Relaxed structures: CaMg8Cu4

One point defect at a time was put into CaMg8Cu4: Mg vacancy (12-fold site); Cu vacancy; H interstitial. The perfect cell has 26 atoms. Its lattice was held, and the atoms relaxed.

CaMg8Cu4 (C2/m), relaxed in r2SCAN (VASP):
{"group": "C2/m", "cell": {"a": 10.936, "b": 9.535, "c": 5.355, "beta": 119.32}, "sites": [["Ca", "2a", 0, 0, 0], ["Cu", "4e", 0.25, 0.25, 0], ["Cu", "4f", 0.25, 0.25, 0.5], ["Mg", "4g", 0, 0.3422, 0], ["Mg", "4h", 0, 0.2187, 0.5], ["Mg", "4i", 0.158, 0.5, 0.6585], ["Mg", "4i", 0.2189, 0, 0.7189]]}

CaMg8Cu4 (C2/m), relaxed in PBEsol (VASP):
{"group": "C2/m", "cell": {"a": 10.903, "b": 9.509, "c": 5.334, "beta": 119.29}, "sites": [["Ca", "2a", 0, 0, 0], ["Cu", "4e", 0.25, 0.25, 0], ["Cu", "4f", 0.25, 0.25, 0.5], ["Mg", "4g", 0, 0.3413, 0], ["Mg", "4h", 0, 0.218, 0.5], ["Mg", "4i", 0.1589, 0.5, 0.6594], ["Mg", "4i", 0.2182, 0, 0.7183]]}

A neutral Mg vacancy (12-fold site) in CaMg8Cu4 (C2/m), 26-atom cell, relaxed in r2SCAN (VASP):
25
Lattice="-4.7676 -4.7676 -2.6776 4.7676 -4.7676 -2.6776 -4.7676 -4.7676 8.0329" pbc="T T T"
Mg -2.162 -9.535 -2.678
Mg -0.002 -7.426 -2.678
Ca -4.637 -4.768 -2.615
Cu -2.455 -2.497 -1.397
Cu -2.389 -7.154 -1.343
Cu 2.379 -7.149 -1.335
Mg -4.77 -6.877 0.001
Mg -0.03 -6.297 0.05
Mg -2.633 -4.768 0
Mg -0.03 -3.238 -0.05
Mg -3.099 -9.564 0.296
Cu 2.336 -7.145 1.37
Cu -2.455 -7.038 1.397
Ca -4.637 -4.767 2.615
Mg -4.756 -11.042 2.652
Mg -4.756 -8.029 2.703
Mg -0.181 -7.626 2.696
Mg -1.375 -4.771 2.685
Cu -7.256 -7.279 4.042
Cu -2.488 -7.023 3.991
Mg -3.099 -9.507 5.059
Mg -6.143 -9.532 5.347
Mg -4.948 -6.676 5.337
Mg -2.645 -4.768 5.355
Cu -2.432 -7.158 6.663

A neutral Mg vacancy (12-fold site) in CaMg8Cu4 (C2/m), 26-atom cell, relaxed in PBEsol (VASP):
25
Lattice="-4.7545 -4.7545 -2.667 4.7545 -4.7545 -2.667 -4.7545 -4.7545 8.001" pbc="T T T"
Mg -2.163 -9.509 -2.667
Mg -0.007 -7.403 -2.662
Ca -4.55 -4.755 -2.567
Cu -2.386 -7.12 -1.351
Cu -2.473 -2.509 -1.394
Mg -0.03 -3.208 -0.077
Mg -4.761 -6.86 -0.005
Mg -2.6 -4.754 0
Mg -0.03 -6.301 0.077
Mg -3.006 -9.535 0.368
Cu -2.533 -12.041 1.356
Cu 2.316 -7.13 1.373
Cu -2.473 -7 1.394
Cu -2.386 -2.389 1.351
Mg -4.764 -11.026 2.628
Ca -4.55 -4.754 2.567
Mg -4.764 -7.992 2.706
Mg -0.27 -7.723 2.694
Mg -1.326 -4.783 2.682
Cu -2.533 -6.977 3.978
Mg -3.006 -9.483 4.966
Mg -6.081 -9.481 5.319
Mg -5.024 -6.54 5.307
Mg -2.646 -4.754 5.334
Cu -2.438 -7.133 6.628

A neutral Cu vacancy in CaMg8Cu4 (C2/m), 26-atom cell, relaxed in r2SCAN (VASP):
25
Lattice="-4.7676 -4.7676 -2.6776 4.7676 -4.7676 -2.6776 -4.7676 -4.7676 8.0329" pbc="T T T"
Mg -2.057 -9.527 -2.673
Mg 0.039 -7.433 -2.674
Mg 1.482 -4.724 -2.628
Cu -2.365 -7.147 -1.312
Cu 2.384 -2.384 -1.339
Cu 2.363 -7.161 -1.232
Mg -3.268 -9.537 0.002
Mg -4.756 -6.842 0.009
Mg -0.002 -6.256 -0.003
Mg -2.654 -4.736 0.001
Mg 0.038 -3.269 0.046
Ca 0 0 0
Cu -2.384 -7.151 1.339
Mg -4.806 -11.033 2.632
Mg -2.114 -9.566 2.676
Mg -4.765 -8.047 2.681
Mg -0.012 -7.461 2.669
Ca -4.768 -4.768 2.678
Mg -1.5 -4.766 2.676
Cu -7.13 -7.142 3.909
Cu -2.403 -7.156 3.989
Cu -2.384 -2.384 4.016
Mg -6.249 -9.578 5.306
Mg -4.806 -6.87 5.352
Mg -2.71 -4.776 5.35

A neutral Cu vacancy in CaMg8Cu4 (C2/m), 26-atom cell, relaxed in PBEsol (VASP):
25
Lattice="-4.7545 -4.7545 -2.667 4.7545 -4.7545 -2.667 -4.7545 -4.7545 8.001" pbc="T T T"
Mg -2.048 -9.497 -2.66
Mg 0.041 -7.416 -2.666
Mg 1.489 -4.721 -2.622
Cu -2.363 -7.117 -1.316
Cu 2.377 -2.377 -1.333
Cu 2.357 -7.142 -1.218
Mg -3.251 -9.506 0.001
Mg -4.741 -6.814 0.01
Mg -0.006 -6.246 -0.001
Mg -2.654 -4.718 -0.001
Mg 0.028 -3.249 0.043
Ca 0 0 0
Cu -2.377 -7.132 1.333
Mg -4.782 -11.015 2.624
Mg -2.1 -9.546 2.668
Mg -4.748 -8.017 2.668
Mg -0.013 -7.449 2.657
Ca -4.754 -4.754 2.667
Mg -1.504 -4.757 2.666
Cu -7.112 -7.122 3.885
Cu -2.391 -7.146 3.983
Cu -2.377 -2.377 4
Mg -6.244 -9.542 5.289
Mg -4.795 -6.848 5.333
Mg -2.706 -4.767 5.327

A neutral H interstitial in CaMg8Cu4 (C2/m), 26-atom cell, relaxed in r2SCAN (VASP):
27
Lattice="-4.7676 -4.7676 -2.6776 4.7676 -4.7676 -2.6776 -4.7676 -4.7676 8.0329" pbc="T T T"
Cu -2.402 -7.143 -3.992
Mg -2.076 -9.534 -2.658
Mg 0 -7.463 -2.662
Mg -1.511 -4.781 -2.659
Mg 1.511 -4.781 -2.659
Cu -2.382 -7.152 -1.315
Cu -2.366 -2.375 -1.315
Mg -3.257 -9.524 0.02
Mg -4.768 -6.84 0.023
Mg 0 -6.273 0.018
Mg -2.692 -4.767 0.019
Mg 0 -3.261 0.02
Ca 0 -9.531 0.1
Cu -2.364 -7.158 1.351
Cu 2.364 -7.158 1.351
Cu -2.385 -2.384 1.362
Mg -4.768 -11.054 2.704
Mg -2.107 -9.535 2.697
Mg -4.768 -8.016 2.689
Mg 0 -7.424 2.703
Mg -1.511 -4.756 2.698
Cu -7.153 -7.152 4.04
Cu -2.382 -7.152 4.04
Mg -4.768 -6.88 5.368
H -4.768 -4.768 5.371
Mg -2.661 -4.767 5.374
Ca -4.768 -4.772 7.971

A neutral H interstitial in CaMg8Cu4 (C2/m), 26-atom cell, relaxed in PBEsol (VASP):
27
Lattice="-4.7545 -4.7545 -2.667 4.7545 -4.7545 -2.667 -4.7545 -4.7545 8.001" pbc="T T T"
Cu -2.39 -7.127 -3.977
Mg -2.065 -9.509 -2.647
Mg 0 -7.45 -2.65
Mg -1.516 -4.769 -2.646
Mg 1.516 -4.769 -2.646
Cu -2.378 -7.131 -1.315
Cu -2.364 -2.373 -1.31
Mg -3.238 -9.494 0.018
Mg -4.754 -6.813 0.022
Mg 0 -6.265 0.017
Mg -2.69 -4.754 0.02
Mg 0 -3.244 0.023
Ca 0 -9.506 0.11
Cu -2.364 -7.136 1.348
Cu 2.364 -7.136 1.348
Cu -2.377 -2.376 1.352
Mg -4.754 -11.033 2.696
Mg -2.104 -9.509 2.687
Mg -4.754 -7.985 2.677
Mg 0 -7.399 2.692
Mg -1.516 -4.74 2.685
Cu -7.131 -7.131 4.019
Cu -2.377 -7.131 4.019
Mg -4.754 -6.864 5.349
H -4.754 -4.755 5.354
Mg -2.651 -4.754 5.354
Ca -4.754 -4.758 7.931
